Relaxed structures: InAl2P3

In InAl2P3, one Al atom in 8 (site 1 of 2) was replaced by Zn or Sn. All runs used one cell of 24 atoms, in which the atoms and the lattice relaxed.

Zn substituting for Al (site 1 of 2) in InAl2P3 (P3m1), 1 in 8, relaxed in r2SCAN (VASP):
{"group": "P3m1", "cell": {"a": 7.901, "c": 9.784}, "sites": [["Al", "1b", "1/3", "2/3", 0.6752], ["Al", "3d", 0.335, 0.1675, 0.6761], ["Al", "3d", 0.5016, 0.0032, 0.9898], ["In", "1c", "2/3", "1/3", 0.3356], ["In", "3d", 0.1651, 0.3303, 0.339], ["P", "1a", 0, 0, 0.2303], ["P", "1b", "1/3", "2/3", 0.9172], ["P", "1c", "2/3", "1/3", 0.5946], ["P", "3d", 0.0016, 0.5008, 0.2326], ["P", "3d", 0.1667, 0.3334, 0.5987], ["P", "3d", 0.3335, 0.1668, 0.9163], ["Zn", "1a", 0, 0, 0.9895]]}

Zn substituting for Al (site 1 of 2) in InAl2P3 (P3m1), 1 in 8, relaxed in PBEsol (GPAW):
{"group": "P3m1", "cell": {"a": 7.887, "c": 9.755}, "sites": [["Al", "1b", "1/3", "2/3", 0.6746], ["Al", "3d", 0.3351, 0.1675, 0.676], ["Al", "3d", 0.5018, 0.0035, 0.9897], ["In", "1c", "2/3", "1/3", 0.3354], ["In", "3d", 0.1649, 0.3297, 0.3389], ["P", "1a", 0, 0, 0.2295], ["P", "1b", "1/3", "2/3", 0.9176], ["P", "1c", "2/3", "1/3", 0.5941], ["P", "3d", 0.0018, 0.5009, 0.2334], ["P", "3d", 0.1666, 0.3332, 0.5979], ["P", "3d", 0.3315, 0.1657, 0.9172], ["Zn", "1a", 0, 0, 0.9894]]}

Sn substituting for Al (site 1 of 2) in InAl2P3 (P3m1), 1 in 8, relaxed in r2SCAN (VASP):
{"group": "P3m1", "cell": {"a": 8.002, "c": 9.777}, "sites": [["Al", "1b", "1/3", "2/3", 0.6754], ["Al", "3d", 0.0025, 0.5012, 0.9945], ["Al", "3d", 0.3368, 0.1684, 0.6695], ["In", "1c", "2/3", "1/3", 0.331], ["In", "3d", 0.1689, 0.3378, 0.3384], ["P", "1a", 0, 0, 0.2472], ["P", "1b", "1/3", "2/3", 0.9178], ["P", "1c", "2/3", "1/3", 0.592], ["P", "3d", 0.0009, 0.5004, 0.2347], ["P", "3d", 0.167, 0.334, 0.6006], ["P", "3d", 0.3568, 0.1784, 0.912], ["Sn", "1a", 0, 0, 0.9875]]}

Sn substituting for Al (site 1 of 2) in InAl2P3 (P3m1), 1 in 8, relaxed in PBEsol (GPAW):
{"group": "P3m1", "cell": {"a": 7.988, "c": 9.738}, "sites": [["Al", "1b", "1/3", "2/3", 0.6741], ["Al", "3d", 0.0037, 0.5019, 0.9946], ["Al", "3d", 0.3364, 0.1682, 0.6686], ["In", "1c", "2/3", "1/3", 0.3318], ["In", "3d", 0.1689, 0.3378, 0.3383], ["P", "1a", 0, 0, 0.2473], ["P", "1b", "1/3", "2/3", 0.9174], ["P", "1c", "2/3", "1/3", 0.5924], ["P", "3d", 0.0006, 0.5003, 0.2359], ["P", "3d", 0.167, 0.334, 0.5999], ["P", "3d", 0.3549, 0.1775, 0.9125], ["Sn", "1a", 0, 0, 0.9878]]}
